Relaxed structures: TiNbMoCo

In TiNbMoCo, every Co atom was replaced by Cu, Ru, Ir or Pt. Each began in the structure of TiNbMoCo, and the atoms and the lattice relaxed within its symmetry.

TiNbMoCo (F-43m), spin-polarized, relaxed in AM05 (VASP):
{"group": "F-43m", "cell": {"a": 6.146}, "sites": [["Co", "4d", 0.25, 0.25, 0.75], ["Mo", "4c", 0.25, 0.25, 0.25], ["Nb", "4b", 0, 0, 0.5], ["Ti", "4a", 0, 0, 0]]}

TiNbMoCo (F-43m), spin-polarized, relaxed in BEEF-vdW (VASP):
{"group": "F-43m", "cell": {"a": 6.23}, "sites": [["Co", "4d", 0.25, 0.25, 0.75], ["Mo", "4c", 0.25, 0.25, 0.25], ["Nb", "4b", 0, 0, 0.5], ["Ti", "4a", 0, 0, 0]]}

TiNbMoCo (F-43m), spin-polarized, relaxed in SCAN (VASP):
{"group": "F-43m", "cell": {"a": 6.228}, "sites": [["Co", "4d", 0.25, 0.25, 0.75], ["Mo", "4c", 0.25, 0.25, 0.25], ["Nb", "4b", 0, 0, 0.5], ["Ti", "4a", 0, 0, 0]]}

TiNbMoCo (F-43m), spin-polarized, relaxed in HSE06 (our DFT code):
{"group": "F-43m", "cell": {"a": 6.245}, "sites": [["Co", "4d", 0.25, 0.25, 0.75], ["Mo", "4c", 0.25, 0.25, 0.25], ["Nb", "4b", 0, 0, 0.5], ["Ti", "4a", 0, 0, 0]]}

TiNbMoCu (F-43m), relaxed in r2SCAN (our DFT code):
{"group": "F-43m", "cell": {"a": 6.286}, "sites": [["Cu", "4d", 0.25, 0.25, 0.75], ["Mo", "4c", 0.25, 0.25, 0.25], ["Nb", "4b", 0, 0, 0.5], ["Ti", "4a", 0, 0, 0]]}

TiNbMoCu (F-43m), relaxed in AM05 (VASP):
{"group": "F-43m", "cell": {"a": 6.243}, "sites": [["Cu", "4d", 0.25, 0.25, 0.75], ["Mo", "4c", 0.25, 0.25, 0.25], ["Nb", "4b", 0, 0, 0.5], ["Ti", "4a", 0, 0, 0]]}

TiNbMoCu (F-43m), relaxed in BEEF-vdW (VASP):
{"group": "F-43m", "cell": {"a": 6.33}, "sites": [["Cu", "4d", 0.25, 0.25, 0.75], ["Mo", "4c", 0.25, 0.25, 0.25], ["Nb", "4b", 0, 0, 0.5], ["Ti", "4a", 0, 0, 0]]}

TiNbMoCu (F-43m), relaxed in SCAN (VASP):
{"group": "F-43m", "cell": {"a": 6.279}, "sites": [["Cu", "4d", 0.25, 0.25, 0.75], ["Mo", "4c", 0.25, 0.25, 0.25], ["Nb", "4b", 0, 0, 0.5], ["Ti", "4a", 0, 0, 0]]}

TiNbMoCu (F-43m), relaxed in HSE06 (our DFT code):
{"group": "F-43m", "cell": {"a": 6.276}, "sites": [["Cu", "4d", 0.25, 0.25, 0.75], ["Mo", "4c", 0.25, 0.25, 0.25], ["Nb", "4b", 0, 0, 0.5], ["Ti", "4a", 0, 0, 0]]}

TiNbMoRu (F-43m), relaxed in r2SCAN (our DFT code):
{"group": "F-43m", "cell": {"a": 6.292}, "sites": [["Mo", "4c", 0.25, 0.25, 0.25], ["Nb", "4b", 0, 0, 0.5], ["Ru", "4d", 0.25, 0.25, 0.75], ["Ti", "4a", 0, 0, 0]]}

TiNbMoRu (F-43m), relaxed in AM05 (VASP):
{"group": "F-43m", "cell": {"a": 6.247}, "sites": [["Mo", "4c", 0.25, 0.25, 0.25], ["Nb", "4b", 0, 0, 0.5], ["Ru", "4d", 0.25, 0.25, 0.75], ["Ti", "4a", 0, 0, 0]]}

TiNbMoRu (F-43m), relaxed in BEEF-vdW (VASP):
{"group": "F-43m", "cell": {"a": 6.327}, "sites": [["Mo", "4c", 0.25, 0.25, 0.25], ["Nb", "4b", 0, 0, 0.5], ["Ru", "4d", 0.25, 0.25, 0.75], ["Ti", "4a", 0, 0, 0]]}

TiNbMoRu (F-43m), relaxed in SCAN (VASP):
{"group": "F-43m", "cell": {"a": 6.284}, "sites": [["Mo", "4c", 0.25, 0.25, 0.25], ["Nb", "4b", 0, 0, 0.5], ["Ru", "4d", 0.25, 0.25, 0.75], ["Ti", "4a", 0, 0, 0]]}

TiNbMoRu (F-43m), relaxed in HSE06 (our DFT code):
{"group": "F-43m", "cell": {"a": 6.263}, "sites": [["Mo", "4c", 0.25, 0.25, 0.25], ["Nb", "4b", 0, 0, 0.5], ["Ru", "4d", 0.25, 0.25, 0.75], ["Ti", "4a", 0, 0, 0]]}

TiNbMoIr (F-43m), relaxed in r2SCAN (our DFT code):
{"group": "F-43m", "cell": {"a": 6.311}, "sites": [["Ir", "4d", 0.25, 0.25, 0.75], ["Mo", "4c", 0.25, 0.25, 0.25], ["Nb", "4b", 0, 0, 0.5], ["Ti", "4a", 0, 0, 0]]}

TiNbMoIr (F-43m), relaxed in PBEsol (our DFT code):
{"group": "F-43m", "cell": {"a": 6.267}, "sites": [["Ir", "4d", 0.25, 0.25, 0.75], ["Mo", "4c", 0.25, 0.25, 0.25], ["Nb", "4b", 0, 0, 0.5], ["Ti", "4a", 0, 0, 0]]}

TiNbMoIr (F-43m), relaxed in AM05 (VASP):
{"group": "F-43m", "cell": {"a": 6.268}, "sites": [["Ir", "4d", 0.25, 0.25, 0.75], ["Mo", "4c", 0.25, 0.25, 0.25], ["Nb", "4b", 0, 0, 0.5], ["Ti", "4a", 0, 0, 0]]}

TiNbMoIr (F-43m), relaxed in BEEF-vdW (VASP):
{"group": "F-43m", "cell": {"a": 6.344}, "sites": [["Ir", "4d", 0.25, 0.25, 0.75], ["Mo", "4c", 0.25, 0.25, 0.25], ["Nb", "4b", 0, 0, 0.5], ["Ti", "4a", 0, 0, 0]]}

TiNbMoIr (F-43m), relaxed in SCAN (VASP):
{"group": "F-43m", "cell": {"a": 6.293}, "sites": [["Ir", "4d", 0.25, 0.25, 0.75], ["Mo", "4c", 0.25, 0.25, 0.25], ["Nb", "4b", 0, 0, 0.5], ["Ti", "4a", 0, 0, 0]]}

TiNbMoIr (F-43m), relaxed in HSE06 (our DFT code):
{"group": "F-43m", "cell": {"a": 6.285}, "sites": [["Ir", "4d", 0.25, 0.25, 0.75], ["Mo", "4c", 0.25, 0.25, 0.25], ["Nb", "4b", 0, 0, 0.5], ["Ti", "4a", 0, 0, 0]]}

TiNbMoPt (F-43m), relaxed in PBEsol (our DFT code):
{"group": "F-43m", "cell": {"a": 6.313}, "sites": [["Mo", "4c", 0.25, 0.25, 0.25], ["Nb", "4b", 0, 0, 0.5], ["Pt", "4d", 0.25, 0.25, 0.75], ["Ti", "4a", 0, 0, 0]]}

TiNbMoPt (F-43m), relaxed in AM05 (VASP):
{"group": "F-43m", "cell": {"a": 6.312}, "sites": [["Mo", "4c", 0.25, 0.25, 0.25], ["Nb", "4b", 0, 0, 0.5], ["Pt", "4d", 0.25, 0.25, 0.75], ["Ti", "4a", 0, 0, 0]]}

TiNbMoPt (F-43m), relaxed in BEEF-vdW (VASP):
{"group": "F-43m", "cell": {"a": 6.397}, "sites": [["Mo", "4c", 0.25, 0.25, 0.25], ["Nb", "4b", 0, 0, 0.5], ["Pt", "4d", 0.25, 0.25, 0.75], ["Ti", "4a", 0, 0, 0]]}

TiNbMoPt (F-43m), relaxed in SCAN (VASP):
{"group": "F-43m", "cell": {"a": 6.335}, "sites": [["Mo", "4c", 0.25, 0.25, 0.25], ["Nb", "4b", 0, 0, 0.5], ["Pt", "4d", 0.25, 0.25, 0.75], ["Ti", "4a", 0, 0, 0]]}

TiNbMoPt (F-43m), relaxed in HSE06 (our DFT code):
{"group": "F-43m", "cell": {"a": 6.331}, "sites": [["Mo", "4c", 0.25, 0.25, 0.25], ["Nb", "4b", 0, 0, 0.5], ["Pt", "4d", 0.25, 0.25, 0.75], ["Ti", "4a", 0, 0, 0]]}

TiNbMoPt (F-43m), held on the lattice of TiNbMoCo, relaxed in r2SCAN (our DFT code):
{"group": "F-43m", "cell": {"a": 6.213}, "sites": [["Mo", "4c", 0.25, 0.25, 0.25], ["Nb", "4b", 0, 0, 0.5], ["Pt", "4d", 0.25, 0.25, 0.75], ["Ti", "4a", 0, 0, 0]]}

TiNbMoPt (F-43m), held on the lattice of TiNbMoCo, relaxed in PBEsol (our DFT code):
{"group": "F-43m", "cell": {"a": 6.142}, "sites": [["Mo", "4c", 0.25, 0.25, 0.25], ["Nb", "4b", 0, 0, 0.5], ["Pt", "4d", 0.25, 0.25, 0.75], ["Ti", "4a", 0, 0, 0]]}

TiNbMoPt (F-43m), held on the lattice of TiNbMoCo, relaxed in AM05 (VASP):
{"group": "F-43m", "cell": {"a": 6.146}, "sites": [["Mo", "4c", 0.25, 0.25, 0.25], ["Nb", "4b", 0, 0, 0.5], ["Pt", "4d", 0.25, 0.25, 0.75], ["Ti", "4a", 0, 0, 0]]}

TiNbMoPt (F-43m), held on the lattice of TiNbMoCo, relaxed in BEEF-vdW (VASP):
{"group": "F-43m", "cell": {"a": 6.23}, "sites": [["Mo", "4c", 0.25, 0.25, 0.25], ["Nb", "4b", 0, 0, 0.5], ["Pt", "4d", 0.25, 0.25, 0.75], ["Ti", "4a", 0, 0, 0]]}

TiNbMoPt (F-43m), held on the lattice of TiNbMoCo, relaxed in SCAN (VASP):
{"group": "F-43m", "cell": {"a": 6.228}, "sites": [["Mo", "4c", 0.25, 0.25, 0.25], ["Nb", "4b", 0, 0, 0.5], ["Pt", "4d", 0.25, 0.25, 0.75], ["Ti", "4a", 0, 0, 0]]}

TiNbMoPt (F-43m), held on the lattice of TiNbMoCo, relaxed in HSE06 (our DFT code):
{"group": "F-43m", "cell": {"a": 6.245}, "sites": [["Mo", "4c", 0.25, 0.25, 0.25], ["Nb", "4b", 0, 0, 0.5], ["Pt", "4d", 0.25, 0.25, 0.75], ["Ti", "4a", 0, 0, 0]]}
